Relaxed structures: YSb

Films of YSb with (001) faces were cut to different thicknesses. Each has the bulk's composition, and bare surfaces. The in-plane lattice was held at the bulk's, and all atoms relaxed.

The (001) surface of YSb (Fm-3m), 18.3 Å film, relaxed in PBEsol (VASP):
12
Lattice="4.3261 0 0 0 4.3261 0 0 0 28.2857" pbc="T T F"
Sb 2.163 2.163 6.366
Y 0 0 6.616
Y 2.163 2.163 9.523
Sb 0 0 9.588
Y 0 0 12.64
Sb 2.163 2.163 12.587
Y 2.163 2.163 15.646
Sb 0 0 15.699
Sb 2.163 2.163 18.698
Y 0 0 18.763
Y 2.163 2.163 21.669
Sb 0 0 21.919
